Monoclinic Sn3Se4Te2 from first principles

This crystal was derived from Hf3Se4Te2 (C2/m; itself made from HfSe2 by substitution) by replacing Hf by Sn.

Structure relaxed by rVV10 in our DFT code. Also run on that structure: the hybrid HSE06+D3(BJ) (VASP).

Computing times, on virtual CPUs of a shared AMD EPYC server
Method | k-points | One run
rVV10 (our DFT code) | 8×8×4 | 1.7 min on 1 CPU
HSE06+D3(BJ) (VASP) | 8×8×4 | not given
One run is the wall time to compute the 9-atom cell from scratch, at fixed geometry with those k-points, plus any analysis of its bands, orbitals and charges, which differs between methods. HSE06+D3(BJ) (VASP) takes its exact exchange from every second k-point along each axis.

The cell's proportions changed by 24% as it relaxed. HSE06+D3(BJ) tends to make a metal's bands too wide and its moments too large, so a GGA is often nearer to measurement. The density of states is a broadened average over interpolated bands, and can be 20% or more from the value at the Fermi level itself. The geometry comes from the rVV10 functional, which tends to make lattice constants too large, by up to about 3%.

The crystal is monoclinic (C2/m). Its primitive cell in JSON:
{"lattice_angstrom": [[-3.956, 0.0, 0.0], [1.978, 1.697, -6.5306], [0.0, -10.1081, -0.689]], "species": ["Se", "Se", "Se", "Se", "Te", "Te", "Sn", "Sn", "Sn"], "fractional": [[0.7972, 0.5944, 0.8777], [0.2028, 0.4056, 0.1223], [0.4606, 0.9212, 0.18], [0.5394, 0.0788, 0.82], [0.8916, 0.7833, 0.4699], [0.1084, 0.2167, 0.5301], [0.0, 0.0, 0.0], [0.6624, 0.3248, 0.2997], [0.3376, 0.6752, 0.7003]]}

Property | Method and value
Formation energy (eV/atom) | rVV10 gives −0.229
Volume per atom (Å³) | rVV10 gives 29.53
Bulk modulus (GPa) | rVV10 gives 26
Density of states within 0.4 eV of E_F (states/eV per atom) | rVV10 gives 0.42, HSE06+D3(BJ) gives 0.29

It has no band gap in rVV10, and the states at the Fermi level are mainly Te p and Se p. It has none in HSE06+D3(BJ) either. r2SCAN+D3(BJ) in our DFT code has no result, as it relaxes the crystal to another structure. The hybrid HSE06+D3(BJ) in our DFT code has no result, as it relaxes the crystal to another structure.

At 0 K, rVV10 finds no imaginary vibration at the zone centre.